Relaxed structures: Pt8Te

Films of Pt8Te with (001) faces were cut to different thicknesses. Each has the bulk's composition, and bare surfaces. The in-plane lattice was held at the bulk's, and all atoms relaxed.

Pt8Te (I4/mmm), relaxed in PBEsol:
{"group": "I4/mmm", "cell": {"a": 8.456, "c": 3.955}, "sites": [["Pt", "8h", 0.1686, 0.1686, 0.5], ["Pt", "8i", 0, 0.3349, 0], ["Te", "2a", 0, 0, 0]]}

The (001) surface of Pt8Te (I4/mmm), 4.0 Å film, relaxed in r2SCAN:
18
Lattice="8.5067 0 0 0 8.5067 0 0 0 14.9773" pbc="T T F"
Te 4.253 4.253 6.318
Pt 4.253 1.321 6.502
Pt 1.321 4.253 6.502
Pt 7.186 4.253 6.502
Pt 4.253 7.186 6.502
Pt 1.363 1.363 6.696
Pt 7.144 1.363 6.696
Pt 1.363 7.144 6.696
Pt 7.144 7.144 6.696
Pt 2.891 2.891 8.281
Pt 5.616 2.891 8.281
Pt 2.891 5.616 8.281
Pt 5.616 5.616 8.281
Pt 2.933 0 8.475
Pt 5.574 0 8.475
Pt 0 2.933 8.475
Pt 0 5.574 8.475
Te 0 0 8.659

The (001) surface of Pt8Te (I4/mmm), 4.0 Å film, relaxed in PBEsol:
18
Lattice="8.456 0 0 0 8.456 0 0 0 14.9773" pbc="T T F"
Te 4.228 4.228 6.325
Pt 4.228 1.322 6.515
Pt 1.322 4.228 6.515
Pt 7.134 4.228 6.515
Pt 4.228 7.134 6.515
Pt 1.363 1.363 6.684
Pt 7.093 1.363 6.684
Pt 1.363 7.093 6.684
Pt 7.093 7.093 6.684
Pt 2.865 2.865 8.293
Pt 5.592 2.865 8.293
Pt 2.865 5.592 8.293
Pt 5.592 5.592 8.293
Pt 2.906 0 8.462
Pt 5.55 0 8.462
Pt 0 2.906 8.462
Pt 0 5.55 8.462
Te 0 0 8.652

The (001) surface of Pt8Te (I4/mmm), 5.9 Å film, relaxed in r2SCAN:
27
Lattice="8.5067 0 0 0 8.5067 0 0 0 16.9545" pbc="T T F"
Te 4.253 4.253 6.416
Pt 1.444 1.444 6.537
Pt 7.063 1.444 6.537
Pt 1.444 7.063 6.537
Pt 7.063 7.063 6.537
Pt 4.253 1.36 6.623
Pt 1.36 4.253 6.623
Pt 7.146 4.253 6.623
Pt 4.253 7.146 6.623
Te 0 0 8.477
Pt 2.78 0 8.477
Pt 5.726 0 8.477
Pt 0 2.78 8.477
Pt 2.846 2.846 8.477
Pt 5.661 2.846 8.477
Pt 0 5.726 8.477
Pt 2.846 5.661 8.477
Pt 5.661 5.661 8.477
Pt 4.253 1.36 10.332
Pt 1.36 4.253 10.332
Pt 7.146 4.253 10.332
Pt 4.253 7.146 10.332
Pt 1.444 1.444 10.417
Pt 7.063 1.444 10.417
Pt 1.444 7.063 10.417
Pt 7.063 7.063 10.417
Te 4.253 4.253 10.538

The (001) surface of Pt8Te (I4/mmm), 5.9 Å film, relaxed in PBEsol:
27
Lattice="8.456 0 0 0 8.456 0 0 0 16.9545" pbc="T T F"
Te 4.228 4.228 6.413
Pt 1.436 1.436 6.547
Pt 7.02 1.436 6.547
Pt 1.436 7.02 6.547
Pt 7.02 7.02 6.547
Pt 4.228 1.36 6.629
Pt 1.36 4.228 6.629
Pt 7.096 4.228 6.629
Pt 4.228 7.096 6.629
Te 0 0 8.477
Pt 2.773 0 8.477
Pt 5.683 0 8.477
Pt 0 2.773 8.477
Pt 2.826 2.826 8.477
Pt 5.63 2.826 8.477
Pt 2.826 5.63 8.477
Pt 5.63 5.63 8.477
Pt 0 5.683 8.477
Pt 4.228 1.36 10.325
Pt 1.36 4.228 10.325
Pt 7.096 4.228 10.325
Pt 4.228 7.096 10.325
Pt 1.436 1.436 10.407
Pt 7.02 1.436 10.407
Pt 1.436 7.02 10.407
Pt 7.02 7.02 10.407
Te 4.228 4.228 10.542

The (001) surface of Pt8Te (I4/mmm), 7.9 Å film, relaxed in r2SCAN:
36
Lattice="8.5067 0 0 0 8.5067 0 0 0 18.9318" pbc="T T F"
Pt 1.534 1.534 6.429
Pt 6.973 1.534 6.429
Te 4.253 4.253 6.446
Pt 1.534 6.973 6.429
Pt 6.973 6.973 6.429
Pt 4.253 1.383 6.63
Pt 1.383 4.253 6.63
Pt 7.123 4.253 6.63
Pt 4.253 7.123 6.63
Te 0 0 7.815
Pt 2.806 0 8.514
Pt 5.701 0 8.514
Pt 0 2.806 8.514
Pt 2.847 2.847 8.521
Pt 5.66 2.847 8.521
Pt 0 5.701 8.514
Pt 2.847 5.66 8.521
Pt 5.66 5.66 8.521
Pt 1.407 1.407 10.411
Pt 4.253 1.447 10.417
Pt 7.1 1.407 10.411
Pt 1.447 4.253 10.417
Pt 7.059 4.253 10.417
Pt 1.407 7.1 10.411
Pt 4.253 7.059 10.417
Pt 7.1 7.1 10.411
Te 4.253 4.253 11.116
Pt 2.87 0 12.302
Pt 5.637 0 12.302
Pt 0 2.87 12.302
Pt 0 5.637 12.302
Te 0 0 12.486
Pt 2.72 2.72 12.503
Pt 5.787 2.72 12.503
Pt 2.72 5.787 12.503
Pt 5.787 5.787 12.503

The (001) surface of Pt8Te (I4/mmm), 7.9 Å film, relaxed in PBEsol:
36
Lattice="8.456 0 0 0 8.456 0 0 0 18.9318" pbc="T T F"
Te 4.228 4.228 6.428
Pt 1.479 1.479 6.495
Pt 6.977 1.479 6.495
Pt 1.479 6.977 6.495
Pt 6.977 6.977 6.495
Pt 4.228 1.371 6.637
Pt 1.371 4.228 6.637
Pt 7.085 4.228 6.637
Pt 4.228 7.085 6.637
Te 0 0 8.089
Pt 2.803 0 8.52
Pt 5.653 0 8.52
Pt 0 2.803 8.52
Pt 2.825 2.825 8.507
Pt 5.631 2.825 8.507
Pt 2.825 5.631 8.507
Pt 5.631 5.631 8.507
Pt 0 5.653 8.52
Pt 1.403 1.403 10.425
Pt 4.228 1.425 10.412
Pt 7.053 1.403 10.425
Pt 1.425 4.228 10.412
Pt 7.031 4.228 10.412
Pt 4.228 7.031 10.412
Pt 1.403 7.053 10.425
Pt 7.053 7.053 10.425
Te 4.228 4.228 10.843
Pt 2.857 0 12.294
Pt 5.599 0 12.294
Pt 0 2.857 12.294
Pt 0 5.599 12.294
Pt 2.749 2.749 12.437
Pt 5.707 2.749 12.437
Pt 2.749 5.707 12.437
Pt 5.707 5.707 12.437
Te 0 0 12.504
